Relaxed structures: LaAlO3

A uniaxial stress strained LaAlO3 along [1-100]. Positive strain is tensile. The atoms and the rest of the lattice relaxed, so that the only stress is the imposed one.

LaAlO3 (R-3c), -1.2% uniaxial strain along [1-100], relaxed in r2SCAN:
{"group": "C2/c", "cell": {"a": 9.187, "b": 5.386, "c": 5.355, "beta": 125.0}, "sites": [["Al", "4d", 0.25, 0.25, 0.5], ["La", "4e", 0, 0.25, 0.75], ["O", "4e", 0, 0.2156, 0.25], ["O", "8f", 0.2327, 0.4904, 0.2231]]}

LaAlO3 (R-3c), -1.2% uniaxial strain along [1-100], relaxed in PBEsol:
{"group": "C2/c", "cell": {"a": 9.161, "b": 5.37, "c": 5.334, "beta": 124.98}, "sites": [["Al", "4d", 0.25, 0.25, 0.5], ["La", "4e", 0, 0.2505, 0.75], ["O", "4e", 0, 0.2085, 0.25], ["O", "8f", 0.2289, 0.4888, 0.2177]]}

LaAlO3 (R-3c), +1.2% uniaxial strain along [1-100], relaxed in r2SCAN:
{"group": "C2/c", "cell": {"a": 9.292, "b": 5.345, "c": 5.361, "beta": 124.46}, "sites": [["Al", "4d", 0.25, 0.25, 0.5], ["La", "4e", 0, 0.2502, 0.75], ["O", "4e", 0, 0.2286, 0.25], ["O", "8f", 0.2393, 0.4765, 0.2157]]}

LaAlO3 (R-3c), +1.2% uniaxial strain along [1-100], relaxed in PBEsol:
{"group": "C2/c", "cell": {"a": 9.253, "b": 5.326, "c": 5.338, "beta": 124.37}, "sites": [["Al", "4d", 0.25, 0.25, 0.5], ["La", "4e", 0, 0.2501, 0.75], ["O", "4e", 0, 0.2751, 0.25], ["O", "8f", 0.2376, 0.0278, 0.2098]]}

LaAlO3 (R-3c), +2.4% uniaxial strain along [1-100], relaxed in r2SCAN:
{"group": "C2/c", "cell": {"a": 9.303, "b": 5.327, "c": 5.366, "beta": 123.79}, "sites": [["Al", "4d", 0.25, 0.25, 0.5], ["La", "4e", 0, 0.251, 0.75], ["O", "4e", 0, 0.229, 0.25], ["O", "8f", 0.2392, 0.4742, 0.2132]]}

LaAlO3 (R-3c), +2.4% uniaxial strain along [1-100], relaxed in PBEsol:
{"group": "C2/c", "cell": {"a": 9.262, "b": 5.309, "c": 5.345, "beta": 123.71}, "sites": [["Al", "4d", 0.25, 0.25, 0.5], ["La", "4e", 0, 0.2508, 0.75], ["O", "4e", 0, 0.2248, 0.25], ["O", "8f", 0.2372, 0.4701, 0.2072]]}

LaAlO3 (R-3c), +2.4% uniaxial strain along [1-100], other dimensions held, relaxed in r2SCAN:
{"group": "C2/c", "cell": {"a": 9.299, "b": 5.369, "c": 5.401, "beta": 124.05}, "sites": [["Al", "4d", 0.25, 0.25, 0.5], ["La", "4e", 0, 0.2508, 0.75], ["O", "4e", 0, 0.2223, 0.25], ["O", "8f", 0.236, 0.4766, 0.2123]]}

LaAlO3 (R-3c), +2.4% uniaxial strain along [1-100], other dimensions held, relaxed in PBEsol:
{"group": "C2/c", "cell": {"a": 9.257, "b": 5.353, "c": 5.379, "beta": 123.96}, "sites": [["Al", "4d", 0.25, 0.25, 0.5], ["La", "4e", 0, 0.2506, 0.75], ["O", "4e", 0, 0.2171, 0.25], ["O", "8f", 0.2335, 0.4728, 0.2061]]}
